Tetragonal Li2CdGeS4 from first principles

Li2CdGeS4 was built from Ag2CdGeS4 (I-42m) by replacing Ag by Li.

How was it computed?
We optimised the atoms and lattice with plane-wave PBEsol in GPAW, keeping the symmetry. For comparison we relaxed it with the hybrid HSE06 (VASP) and the machine-learned potential PET-MAD-S 1.6.

Computing times, on virtual CPUs of a shared Intel Xeon server
Method | k-points | One run
PBEsol (GPAW) | 6×6×6 | 82 s on 2 CPUs
r2SCAN (VASP) | 6×6×6 | not given
B1WC (VASP) | 4×4×4 | not given
HSE06 (VASP) | 3×3×3 | not given
PET-MAD-S 1.6 | n/a | under 1 s on 1 CPU
One run is the wall time to compute the 8-atom cell from scratch, at fixed geometry with those k-points, plus any analysis of its bands, orbitals and charges, which differs between methods. Semilocal runs correct the energies, forces and stresses of HSE06 (VASP) for a coarse k-mesh, and a single run's time leaves them out.

The formation energy's elemental references include the S8 molecule. The HSE06 k-mesh is coarse, which can put its gap about 0.1 eV off.

What does the calculation predict?
Property | Method and value
Band gap (eV) | PBEsol gives 2.19, HSE06 gives 3.45
Formation energy (eV/atom) | PBEsol gives −0.862, HSE06 gives −0.946, PET-MAD-S 1.6 gives −1.024
Volume per atom (Å³) | PBEsol gives 20.94, HSE06 gives 21.19, PET-MAD-S 1.6 gives 21.15
Bulk modulus (GPa) | PBEsol gives 44, PET-MAD-S 1.6 gives 44
Harmonic-mean electron mass (m_e) | PBEsol gives 0.245, HSE06 gives 0.261

In PBEsol the valence edge is mainly S p.

What has been measured?
A sample of this composition has been made, with a cell that fits Pmn21 (Lekse, 2009).

What is known of its stability?
At 0 K, PBEsol finds no imaginary vibration at the zone centre.

Where are the atoms?
The crystal is tetragonal (I-42m). Its primitive cell in extended XYZ format, in Å:
8
Lattice="-2.7459 2.7459 5.5532 2.7459 -2.7459 5.5532 2.7459 2.7459 -5.5532" pbc="T T T"
S 1.243 -1.243 4.176
S 1.502 1.502 1.377
S -1.243 1.243 4.176
S 1.243 1.243 6.93
Ge 0 0 5.553
Li 2.746 0 2.777
Li 0 2.746 2.777
Cd 0 0 0